Relaxed structures: Nb3Pt

The amount of Pb in Nb3Pt was varied, by putting it in place of one Nb atom in cells of 32, 16 and 8 atoms. In each cell the atoms and the lattice relaxed.

Nb3Pt (Pm-3n), relaxed in BLYP (Quantum ESPRESSO):
{"group": "Pm-3n", "cell": {"a": 5.255}, "sites": [["Nb", "6c", 0, 0.5, 0.25], ["Pt", "2a", 0, 0, 0]]}

Pb substituting for Nb in Nb3Pt (Pm-3n), 4.17% Pb, relaxed in r2SCAN (our DFT code):
{"group": "I-4m2", "cell": {"a": 10.358, "c": 10.417}, "sites": [["Nb", "2b", 0, 0, 0.5], ["Nb", "2c", 0, 0.5, 0.25], ["Nb", "2d", 0, 0.5, 0.75], ["Nb", "4e", 0, 0, 0.2625], ["Nb", "4f", 0, 0.5, 0.0014], ["Nb", "16j", 0.1249, 0.2487, 0.1262], ["Nb", "16j", 0.1257, 0.2462, 0.6262], ["Pb", "2a", 0, 0, 0], ["Pt", "8i", 0, 0.2548, 0.3794], ["Pt", "8i", 0, 0.2626, 0.8743]]}

Pb substituting for Nb in Nb3Pt (Pm-3n), 4.17% Pb, relaxed in PBEsol (our DFT code):
{"group": "I-4m2", "cell": {"a": 10.28, "c": 10.339}, "sites": [["Nb", "2b", 0, 0, 0.5], ["Nb", "2c", 0, 0.5, 0.25], ["Nb", "2d", 0, 0.5, 0.75], ["Nb", "4e", 0, 0, 0.2624], ["Nb", "4f", 0, 0.5, 0.0013], ["Nb", "16j", 0.1248, 0.2488, 0.1262], ["Nb", "16j", 0.1255, 0.2464, 0.6259], ["Pb", "2a", 0, 0, 0], ["Pt", "8i", 0, 0.2548, 0.3787], ["Pt", "8i", 0, 0.2616, 0.8741]]}

Pb substituting for Nb in Nb3Pt (Pm-3n), 4.17% Pb, relaxed in r2SCAN+SOC (our DFT code):
{"group": "I-4m2", "cell": {"a": 10.355, "c": 10.41}, "sites": [["Nb", "2b", 0, 0, 0.5], ["Nb", "2c", 0, 0.5, 0.25], ["Nb", "2d", 0, 0.5, 0.75], ["Nb", "4e", 0, 0, 0.2621], ["Nb", "4f", 0, 0.5, 0.0013], ["Nb", "16j", 0.1249, 0.2487, 0.1262], ["Nb", "16j", 0.1257, 0.2463, 0.6261], ["Pb", "2a", 0, 0, 0], ["Pt", "8i", 0, 0.2546, 0.3792], ["Pt", "8i", 0, 0.2626, 0.8741]]}

Pb substituting for Nb in Nb3Pt (Pm-3n), 4.17% Pb, relaxed in HSE06 (our DFT code):
{"group": "I-4m2", "cell": {"a": 10.316, "c": 10.378}, "sites": [["Nb", "2b", 0, 0, 0.5], ["Nb", "2c", 0, 0.5, 0.25], ["Nb", "2d", 0, 0.5, 0.75], ["Nb", "4e", 0, 0, 0.2625], ["Nb", "4f", 0, 0.5, 0.0014], ["Nb", "16j", 0.1248, 0.2487, 0.1266], ["Nb", "16j", 0.1259, 0.2464, 0.6268], ["Pb", "2a", 0, 0, 0], ["Pt", "8i", 0, 0.2541, 0.3806], ["Pt", "8i", 0, 0.2628, 0.8752]]}

Pb substituting for Nb in Nb3Pt (Pm-3n), 8.33% Pb, relaxed in r2SCAN (our DFT code):
{"group": "I-42m", "cell": {"a": 7.326, "c": 10.506}, "sites": [["Nb", "2b", 0, 0, 0.5], ["Nb", "4e", 0, 0, 0.2634], ["Nb", "16j", 0.1224, 0.3736, 0.1262], ["Pb", "2a", 0, 0, 0], ["Pt", "8i", 0.2407, 0.2407, 0.3767]]}

Pb substituting for Nb in Nb3Pt (Pm-3n), 8.33% Pb, relaxed in PBEsol (our DFT code):
{"group": "I-42m", "cell": {"a": 7.272, "c": 10.423}, "sites": [["Nb", "2b", 0, 0, 0.5], ["Nb", "4e", 0, 0, 0.263], ["Nb", "16j", 0.1226, 0.3736, 0.1263], ["Pb", "2a", 0, 0, 0], ["Pt", "8i", 0.241, 0.241, 0.3764]]}

Pb substituting for Nb in Nb3Pt (Pm-3n), 8.33% Pb, relaxed in r2SCAN+SOC (our DFT code):
{"group": "I-42m", "cell": {"a": 7.324, "c": 10.496}, "sites": [["Nb", "2b", 0, 0, 0.5], ["Nb", "4e", 0, 0, 0.2631], ["Nb", "16j", 0.1225, 0.3737, 0.126], ["Pb", "2a", 0, 0, 0], ["Pt", "8i", 0.2404, 0.2404, 0.3761]]}

Pb substituting for Nb in Nb3Pt (Pm-3n), 8.33% Pb, relaxed in HSE06 (our DFT code):
{"group": "I-42m", "cell": {"a": 7.298, "c": 10.465}, "sites": [["Nb", "2b", 0, 0, 0.5], ["Nb", "4e", 0, 0, 0.2638], ["Nb", "16j", 0.1223, 0.3737, 0.1261], ["Pb", "2a", 0, 0, 0], ["Pt", "8i", 0.2405, 0.2405, 0.3766]]}

Pb substituting for Nb in Nb3Pt (Pm-3n), 16.7% Pb, relaxed in r2SCAN (our DFT code):
{"group": "P-4m2", "cell": {"a": 5.16, "c": 5.38}, "sites": [["Nb", "1d", 0, 0, 0.5], ["Nb", "4k", 0.2537, 0.5, 0.7475], ["Pb", "1a", 0, 0, 0], ["Pt", "2g", 0, 0.5, 0.2549]]}

Pb substituting for Nb in Nb3Pt (Pm-3n), 16.7% Pb, relaxed in PBEsol (our DFT code):
{"group": "P-4m2", "cell": {"a": 5.126, "c": 5.333}, "sites": [["Nb", "1d", 0, 0, 0.5], ["Nb", "4k", 0.2533, 0.5, 0.7479], ["Pb", "1a", 0, 0, 0], ["Pt", "2g", 0, 0.5, 0.2562]]}

Pb substituting for Nb in Nb3Pt (Pm-3n), 16.7% Pb, relaxed in BLYP (Quantum ESPRESSO):
{"group": "P-4m2", "cell": {"a": 5.262, "c": 5.483}, "sites": [["Nb", "1d", 0, 0, 0.5], ["Nb", "4k", 0.2546, 0.5, 0.7467], ["Pb", "1a", 0, 0, 0], ["Pt", "2g", 0, 0.5, 0.261]]}

Pb substituting for Nb in Nb3Pt (Pm-3n), 16.7% Pb, relaxed in r2SCAN+SOC (our DFT code):
{"group": "P-4m2", "cell": {"a": 5.159, "c": 5.371}, "sites": [["Nb", "1d", 0, 0, 0.5], ["Nb", "4k", 0.2536, 0.5, 0.7477], ["Pb", "1a", 0, 0, 0], ["Pt", "2g", 0, 0.5, 0.2558]]}

Pb substituting for Nb in Nb3Pt (Pm-3n), 16.7% Pb, relaxed in HSE06 (our DFT code):
{"group": "P-4m2", "cell": {"a": 5.137, "c": 5.362}, "sites": [["Nb", "1d", 0, 0, 0.5], ["Nb", "4k", 0.2542, 0.5, 0.7473], ["Pb", "1a", 0, 0, 0], ["Pt", "2g", 0, 0.5, 0.2524]]}
